Computed properties of Ba2CuPd5O8 (P-4m2)

This crystal was derived from CaCu3O4 (Pm-3n) by replacing Ca by Ba, then replacing 83.3% of the Cu by Pd in an ordered pattern.

The geometry is from r2SCAN (VASP, 520 eV cutoff) under symmetry constraints. Values from PBEsol (VASP) and the machine-learned potential MACE-MPA-0 follow a separate relaxation.

Computing times, on virtual CPUs of a shared Intel Xeon server
Method | k-points | One run
r2SCAN (VASP) | 6×6×6 | not given
r2SCAN (GPAW) | 6×6×6 | 10 min on 8 CPUs
PBEsol (VASP) | 6×6×6 | not given
MACE-MPA-0 | n/a | under 1 s on 1 CPU
PBEsol+DMFT (w2dynamics) | 6×6×6 | not given
One run is the wall time to compute the 16-atom cell from scratch, at fixed geometry with those k-points, plus any analysis of its bands, orbitals and charges, which differs between methods. DMFT's k-points and times are for primitive cells, which can have fewer atoms, and one run covers its bands and all the iterations of its loop.

The density of states is a broadened average over interpolated bands, and can be 20% or more from the value at the Fermi level itself.

data_Ba2CuPd5O8
_symmetry_space_group_name_H-M 'P-4m2'
_symmetry_Int_Tables_number 115
_cell_length_a 5.961
_cell_length_b 5.961
_cell_length_c 5.944
_cell_angle_alpha 90
_cell_angle_beta 90
_cell_angle_gamma 90
loop_
_atom_site_label
_atom_site_fract_x
_atom_site_fract_y
_atom_site_fract_z
O1 0.2518 0.2518 0
O2 0.2505 0.2505 0.5
Ba1 0 0.5 0.2495
Pd1 0.2483 0 0.2466
Pd2 0.5 0.5 0.5
Cu1 0.5 0.5 0

Method | Formation energy (eV/atom) | Volume per atom (Å³) | Bulk modulus (GPa) | Density of states within 0.4 eV of E_F (states/eV per atom)
r2SCAN | −1.196 | 13.20 | n/a | 0.31
PBEsol | −1.100 | 12.86 | n/a | 0.41
MACE-MPA-0 | −1.103 | 13.50 | 133 | n/a

It has no band gap in r2SCAN, and the states at the Fermi level are mainly Pd d and Cu d. In GPAW, r2SCAN gives a formation energy of −1.099 eV/atom. The hybrid HSE06 in the program VASP has no result, as it failed a test of convergence. Dynamical mean-field theory (PBEsol+DMFT in w2dynamics; U = 9.4 eV and J = 0.98 eV on Cu d; U = 5.2 eV and J = 0.7 eV on Pd d; a static U of 8 eV on O p) describes the paramagnet at 600 K. Such results depend on U and J, and some true Mott insulators stay metals. The paramagnet is a Fermi liquid. It has a mass enhancement of 1.3 and no large unscreened d moment.

At 0 K, MACE-MPA-0 finds no imaginary vibration at the zone centre. Its r2SCAN energy of mixing from BaCu3O4 and BaPd3O4 in the Pm-3n structure is −10 meV/atom.